Trigonal Pb3Si4 from first principles

This crystal was built from Sn3Si4 (R-3m; itself made from Si by substitution) by replacing Sn by Pb.

We optimised the atoms and lattice with plane-wave r2SCAN, keeping the symmetry. For comparison we relaxed it with PBEsol and the machine-learned potential PET-MAD-S 1.6.

Computing times, on virtual CPUs of a shared AMD EPYC server
Method | k-points | One run
r2SCAN | 9×9×9 | 99 s on 2 CPUs
PBEsol | 9×9×9 | 2.3 min on 1 CPU
HSE06 | 9×9×9 | 95 s on 16 CPUs
PET-MAD-S 1.6 | n/a | under 1 s on 1 CPU
One run is the wall time to compute the 14-atom cell from scratch, at fixed geometry with those k-points, plus any analysis of its bands, orbitals and charges, which differs between methods.

The density of states is a broadened average over interpolated bands, and can be 20% or more from the value at the Fermi level itself.

The crystal is trigonal (R-3m). Its primitive cell in POSCAR format:
Pb3Si4
1.0
2.1517 3.7269 0
-2.1517 3.7269 0
0 -2.4846 24.7226
Si Pb
8 6
Direct
0.8005 0.8005 0.4014
0.0848 0.0848 0.2545
0.0535 0.0535 0.1604
0.6623 0.6623 0.987
0.3377 0.3377 0.013
0.9465 0.9465 0.8396
0.9152 0.9152 0.7455
0.1995 0.1995 0.5986
0.4798 0.4798 0.4394
0.7643 0.7643 0.293
0.374 0.374 0.122
0.626 0.626 0.878
0.2357 0.2357 0.707
0.5202 0.5202 0.5606

Property | r2SCAN | PBEsol | PET-MAD-S 1.6
Formation energy (eV/atom) | 0.375 | 0.416 | 0.395
Volume per atom (Å³) | 28.32 | 28.04 | 28.76
Bulk modulus (GPa) | n/a | 50 | 54
Density of states within 0.4 eV of E_F (states/eV per atom) | 0.11 | 0.16 | n/a
Shear modulus (GPa) | n/a | 27 | 26
Debye temperature from elasticity (K) | n/a | 227 | 226
Highest phonon at Γ (cm⁻¹) | n/a | 432 | 456

It has no band gap in r2SCAN, and the states at the Fermi level are mainly Si p and Pb p. It has none in HSE06 either.

At 0 K, PBEsol finds no imaginary vibration at the zone centre. In r2SCAN it is unstable against its elements.